HfSnGe2Si4O16 (C2)

This crystal was modelled from GeSiO4 (C2221; itself made from SiO2 by substitution) by replacing 50% of the Ge by Sn in an ordered pattern, then replacing 50% of the Sn by Hf in an ordered pattern.

Structure relaxed by PBE in our DFT code. Also run on that structure: the hybrid HSE06 (our DFT code) and r2SCAN (VASP). Relaxed separately: the machine-learned potential SevenNet-0.

Computing times, on virtual CPUs of a shared Intel Xeon (Granite Rapids) server
Method | k-points | One run
PBE (our DFT code) | 3×3×3 | 2.6 min on 1 CPU
r2SCAN (VASP) | 3×3×3 | not given
HSE06 (our DFT code) | 2×2×2 | 8.9 min on 2 CPUs
SevenNet-0 | n/a | under 1 s on 1 CPU
One run is the wall time to compute the 24-atom cell from scratch, at fixed geometry with those k-points, plus any analysis of its bands, orbitals and charges, which differs between methods.

The crystal is monoclinic, C2 (No. 5), with a = 16.524 Å, b = 7.392 Å, c = 7.425 Å, β = 116.2°. Its sites are O 4c (0.1059, 0.542, 0.041), 4c (0.1124, 0.050, 0.560), 4c (0.1565, 0.192, 0.082), 4c (0.3417, 0.203, 0.406), 4c (0.2843, 0.917, 0.113), 4c (0.2808, 0.428, 0.599), 4c (0.0422, 0.836, 0.241), 4c (0.0356, 0.333, 0.735); Si 4c (0.3668, 0.380, 0.554), 4c (0.3696, 0.871, 0.065); Hf 2a (0, 0.684, 0); Sn 2b (0, 0.177, 1/2); Ge 4c (0.2502, 0.068, 0.250). Hf has 4 O at 1.95 to 1.96 Å; Si has 4 O at 1.63 to 1.64 Å; Sn has 4 O at 1.95 Å.

Property | Method and value
Band gap (eV) | PBE gives 3.74, HSE06 gives 5.56, r2SCAN gives 4.35
Formation energy (eV/atom) | PBE gives −2.335, SevenNet-0 gives −2.409
Volume per atom (Å³) | PBE gives 16.95, SevenNet-0 gives 17.14
Bulk modulus (GPa) | PBE gives 13, SevenNet-0 gives 13
Harmonic-mean electron mass (m_e) | PBE gives 0.748
Harmonic-mean hole mass (m_e) | PBE gives 3.69

In PBE the gap is direct in this ordered cell; the valence edge is mainly O p.

At 0 K, PBE finds no imaginary vibration at the zone centre.